Crystal record: PtZnAg2 (P4mm)

PtZnAg2 was modelled from PtAuAg2 (P4mm) by replacing Au by Zn.

Method
Our DFT code relaxed the cell in r2SCAN, with our DFT code's soft PAW datasets, plane waves to 500 eV, Gaussian smearing of 0.1 eV. A copy was also relaxed with PBEsol (our DFT code).

Computing times, on virtual CPUs of a shared AMD EPYC server
Method | k-points | One run
r2SCAN (our DFT code) | 14×14×5 | 55 s on 1 CPU
PBEsol (our DFT code) | 14×14×5 | 38 s on 1 CPU
r2SCAN+SOC (our DFT code) | 14×14×5 | 2 min on 1 CPU
MS0 (VASP) | 14×14×5 | not given
HSE06 (our DFT code) | 11×11×4 | 53 s on 4 CPUs
RPA@r2SCAN (VASP) | n/a | not given
One run is the wall time to compute the 4-atom cell from scratch, at fixed geometry with those k-points, plus any analysis of its bands, orbitals and charges, which differs between methods. The RPA's time for a cell covers about twenty starts of its program, on the primitive cell and several k-meshes, which count as one run.

The plasma energy is the unscreened one, from the bands' slopes on the Fermi surface, which was sampled on a fine grid of its own, and not on the k-mesh. It is not the plasmon's energy, which is shifted by transitions between bands. Among metals that have been measured, Drude fits to optical data mostly come within 10% of such values for simple and noble metals. They are up to about 40% lower for transition metals and their compounds, and lower still for strongly correlated ones. The mean over directions is a root mean square. Spin-orbit coupling can matter with Pt: in tests on metals with 5d elements, it lowered the plasma energy by 5% typically and 17% at most. The resistivity is only the part that phonons cause in a perfect, ordered crystal, by the Boltzmann equation with harmonic phonons and no thermal expansion. In tests, half of 74 compounds measured 1.1 to 2 times r2SCAN's value, or 1.2 to 2.1 times PBEsol's, in part from their defects. A quarter measured more, carbides often several times as much, and a few about a third less than was computed. Spin-orbit coupling is left out, and can matter with Pt: in tests with Ta, W, Re, Ir and Pt, leaving it out put the resistivity 4 to 36% low. The mean over directions is the inverse of the mean conductivity, and is near a polycrystal's value.

Properties
Method | Formation energy (eV/atom) | Volume per atom (Å³) | Resistivity from phonons at 300 K (mean over directions), in μΩ cm | Drude plasma energy (mean over directions), in eV
r2SCAN | −0.209 | 15.77 | 4.06 | 7.26
PBEsol | −0.190 | 15.35 | 3.81 | 7.21

It has no band gap in r2SCAN. It has none in HSE06 either.

Stability
At 0 K, r2SCAN finds no imaginary vibration in a supercell of 200 atoms. The RPA's numerical error is about 5 meV per atom in a crystal with a clear gap and 15 in one without, or at times three times that, so it doesn't resolve smaller differences. In RPA@r2SCAN (VASP), at the r2SCAN geometry, this crystal's formation energy from the elements is −0.216 eV/atom.

Structure
The crystal is tetragonal (P4mm). Its primitive cell in JSON:
{"lattice_angstrom": [[2.896, 0.0, 0.0], [0.0, 2.896, 0.0], [0.0, 0.0, 7.5221]], "species": ["Ag", "Ag", "Pt", "Zn"], "fractional": [[0.0, 0.0, 0.516], [0.5, 0.5, 0.2424], [0.0, 0.0, 0.9736], [0.5, 0.5, 0.7641]]}